Relaxed structures: ZrRh2Cu

In ZrRh2Cu, every Cu atom was replaced by Li, Ag or Au. Each began in the structure of ZrRh2Cu, and the atoms and the lattice relaxed within its symmetry.

ZrRh2Cu (P4/mmm), relaxed in vdW-DF-cx (VASP):
{"group": "P4/mmm", "cell": {"a": 3.985, "c": 3.677}, "sites": [["Cu", "1c", 0.5, 0.5, 0], ["Rh", "2e", 0, 0.5, 0.5], ["Zr", "1a", 0, 0, 0]]}

ZrRh2Cu (P4/mmm), relaxed in TM (VASP):
{"group": "P4/mmm", "cell": {"a": 3.993, "c": 3.684}, "sites": [["Cu", "1c", 0.5, 0.5, 0], ["Rh", "2e", 0, 0.5, 0.5], ["Zr", "1a", 0, 0, 0]]}

ZrRh2Cu (P4/mmm), relaxed in HSE12s (our DFT code):
{"group": "P4/mmm", "cell": {"a": 4.031, "c": 3.601}, "sites": [["Cu", "1c", 0.5, 0.5, 0], ["Rh", "2e", 0, 0.5, 0.5], ["Zr", "1a", 0, 0, 0]]}

ZrRh2Cu (P4/mmm), relaxed in rev-vdW-DF2 (CP2K):
{"group": "P4/mmm", "cell": {"a": 4.016, "c": 3.725}, "sites": [["Cu", "1c", 0.5, 0.5, 0], ["Rh", "2e", 0, 0.5, 0.5], ["Zr", "1a", 0, 0, 0]]}

ZrRh2Li (P4/mmm), relaxed in PBEsol (our DFT code):
{"group": "P4/mmm", "cell": {"a": 4.123, "c": 3.447}, "sites": [["Li", "1c", 0.5, 0.5, 0], ["Rh", "2e", 0, 0.5, 0.5], ["Zr", "1a", 0, 0, 0]]}

ZrRh2Li (P4/mmm), relaxed in vdW-DF-cx (VASP):
{"group": "P4/mmm", "cell": {"a": 4.145, "c": 3.45}, "sites": [["Li", "1c", 0.5, 0.5, 0], ["Rh", "2e", 0, 0.5, 0.5], ["Zr", "1a", 0, 0, 0]]}

ZrRh2Li (P4/mmm), relaxed in TM (VASP):
{"group": "P4/mmm", "cell": {"a": 4.143, "c": 3.458}, "sites": [["Li", "1c", 0.5, 0.5, 0], ["Rh", "2e", 0, 0.5, 0.5], ["Zr", "1a", 0, 0, 0]]}

ZrRh2Li (P4/mmm), relaxed in HSE06 (our DFT code):
{"group": "P4/mmm", "cell": {"a": 4.165, "c": 3.407}, "sites": [["Li", "1c", 0.5, 0.5, 0], ["Rh", "2e", 0, 0.5, 0.5], ["Zr", "1a", 0, 0, 0]]}

ZrRh2Li (P4/mmm), relaxed in HSE12s (our DFT code):
{"group": "P4/mmm", "cell": {"a": 4.161, "c": 3.395}, "sites": [["Li", "1c", 0.5, 0.5, 0], ["Rh", "2e", 0, 0.5, 0.5], ["Zr", "1a", 0, 0, 0]]}

ZrRh2Li (P4/mmm), relaxed in rev-vdW-DF2 (CP2K):
{"group": "P4/mmm", "cell": {"a": 4.178, "c": 3.482}, "sites": [["Li", "1c", 0.5, 0.5, 0], ["Rh", "2e", 0, 0.5, 0.5], ["Zr", "1a", 0, 0, 0]]}

ZrRh2Ag (P4/mmm), relaxed in PBEsol (our DFT code):
{"group": "P4/mmm", "cell": {"a": 4.083, "c": 3.745}, "sites": [["Ag", "1c", 0.5, 0.5, 0], ["Rh", "2e", 0, 0.5, 0.5], ["Zr", "1a", 0, 0, 0]]}

ZrRh2Ag (P4/mmm), relaxed in vdW-DF-cx (VASP):
{"group": "P4/mmm", "cell": {"a": 4.092, "c": 3.749}, "sites": [["Ag", "1c", 0.5, 0.5, 0], ["Rh", "2e", 0, 0.5, 0.5], ["Zr", "1a", 0, 0, 0]]}

ZrRh2Ag (P4/mmm), relaxed in TM (VASP):
{"group": "P4/mmm", "cell": {"a": 4.105, "c": 3.758}, "sites": [["Ag", "1c", 0.5, 0.5, 0], ["Rh", "2e", 0, 0.5, 0.5], ["Zr", "1a", 0, 0, 0]]}

ZrRh2Ag (P4/mmm), relaxed in HSE06 (our DFT code):
{"group": "P4/mmm", "cell": {"a": 4.135, "c": 3.707}, "sites": [["Ag", "1c", 0.5, 0.5, 0], ["Rh", "2e", 0, 0.5, 0.5], ["Zr", "1a", 0, 0, 0]]}

ZrRh2Ag (P4/mmm), relaxed in HSE12s (our DFT code):
{"group": "P4/mmm", "cell": {"a": 4.137, "c": 3.688}, "sites": [["Ag", "1c", 0.5, 0.5, 0], ["Rh", "2e", 0, 0.5, 0.5], ["Zr", "1a", 0, 0, 0]]}

ZrRh2Ag (P4/mmm), relaxed in rev-vdW-DF2 (CP2K):
{"group": "P4/mmm", "cell": {"a": 4.133, "c": 3.792}, "sites": [["Ag", "1c", 0.5, 0.5, 0], ["Rh", "2e", 0, 0.5, 0.5], ["Zr", "1a", 0, 0, 0]]}

ZrRh2Au (P4/mmm), relaxed in PBEsol (our DFT code):
{"group": "P4/mmm", "cell": {"a": 4.065, "c": 3.788}, "sites": [["Au", "1c", 0.5, 0.5, 0], ["Rh", "2e", 0, 0.5, 0.5], ["Zr", "1a", 0, 0, 0]]}

ZrRh2Au (P4/mmm), relaxed in vdW-DF-cx (VASP):
{"group": "P4/mmm", "cell": {"a": 4.074, "c": 3.795}, "sites": [["Au", "1c", 0.5, 0.5, 0], ["Rh", "2e", 0, 0.5, 0.5], ["Zr", "1a", 0, 0, 0]]}

ZrRh2Au (P4/mmm), relaxed in TM (VASP):
{"group": "P4/mmm", "cell": {"a": 4.082, "c": 3.802}, "sites": [["Au", "1c", 0.5, 0.5, 0], ["Rh", "2e", 0, 0.5, 0.5], ["Zr", "1a", 0, 0, 0]]}

ZrRh2Au (P4/mmm), relaxed in HSE06 (our DFT code):
{"group": "P4/mmm", "cell": {"a": 4.08, "c": 3.799}, "sites": [["Au", "1c", 0.5, 0.5, 0], ["Rh", "2e", 0, 0.5, 0.5], ["Zr", "1a", 0, 0, 0]]}

ZrRh2Au (P4/mmm), relaxed in HSE12s (our DFT code):
{"group": "P4/mmm", "cell": {"a": 4.077, "c": 3.785}, "sites": [["Au", "1c", 0.5, 0.5, 0], ["Rh", "2e", 0, 0.5, 0.5], ["Zr", "1a", 0, 0, 0]]}

ZrRh2Au (P4/mmm), relaxed in rev-vdW-DF2 (CP2K):
{"group": "P4/mmm", "cell": {"a": 4.103, "c": 3.836}, "sites": [["Au", "1c", 0.5, 0.5, 0], ["Rh", "2e", 0, 0.5, 0.5], ["Zr", "1a", 0, 0, 0]]}

ZrRh2Au (P4/mmm), held on the lattice of ZrRh2Cu, relaxed in r2SCAN (our DFT code):
{"group": "P4/mmm", "cell": {"a": 4.01, "c": 3.671}, "sites": [["Au", "1c", 0.5, 0.5, 0], ["Rh", "2e", 0, 0.5, 0.5], ["Zr", "1a", 0, 0, 0]]}

ZrRh2Au (P4/mmm), held on the lattice of ZrRh2Cu, relaxed in PBEsol (our DFT code):
{"group": "P4/mmm", "cell": {"a": 3.973, "c": 3.67}, "sites": [["Au", "1c", 0.5, 0.5, 0], ["Rh", "2e", 0, 0.5, 0.5], ["Zr", "1a", 0, 0, 0]]}

ZrRh2Au (P4/mmm), held on the lattice of ZrRh2Cu, relaxed in vdW-DF-cx (VASP):
{"group": "P4/mmm", "cell": {"a": 3.985, "c": 3.677}, "sites": [["Au", "1c", 0.5, 0.5, 0], ["Rh", "2e", 0, 0.5, 0.5], ["Zr", "1a", 0, 0, 0]]}

ZrRh2Au (P4/mmm), held on the lattice of ZrRh2Cu, relaxed in TM (VASP):
{"group": "P4/mmm", "cell": {"a": 3.993, "c": 3.684}, "sites": [["Au", "1c", 0.5, 0.5, 0], ["Rh", "2e", 0, 0.5, 0.5], ["Zr", "1a", 0, 0, 0]]}

ZrRh2Au (P4/mmm), held on the lattice of ZrRh2Cu, relaxed in HSE06 (our DFT code):
{"group": "P4/mmm", "cell": {"a": 4.029, "c": 3.62}, "sites": [["Au", "1c", 0.5, 0.5, 0], ["Rh", "2e", 0, 0.5, 0.5], ["Zr", "1a", 0, 0, 0]]}

ZrRh2Au (P4/mmm), held on the lattice of ZrRh2Cu, relaxed in HSE12s (our DFT code):
{"group": "P4/mmm", "cell": {"a": 4.031, "c": 3.601}, "sites": [["Au", "1c", 0.5, 0.5, 0], ["Rh", "2e", 0, 0.5, 0.5], ["Zr", "1a", 0, 0, 0]]}

ZrRh2Au (P4/mmm), held on the lattice of ZrRh2Cu, relaxed in rev-vdW-DF2 (CP2K):
{"group": "P4/mmm", "cell": {"a": 4.016, "c": 3.725}, "sites": [["Au", "1c", 0.5, 0.5, 0], ["Rh", "2e", 0, 0.5, 0.5], ["Zr", "1a", 0, 0, 0]]}
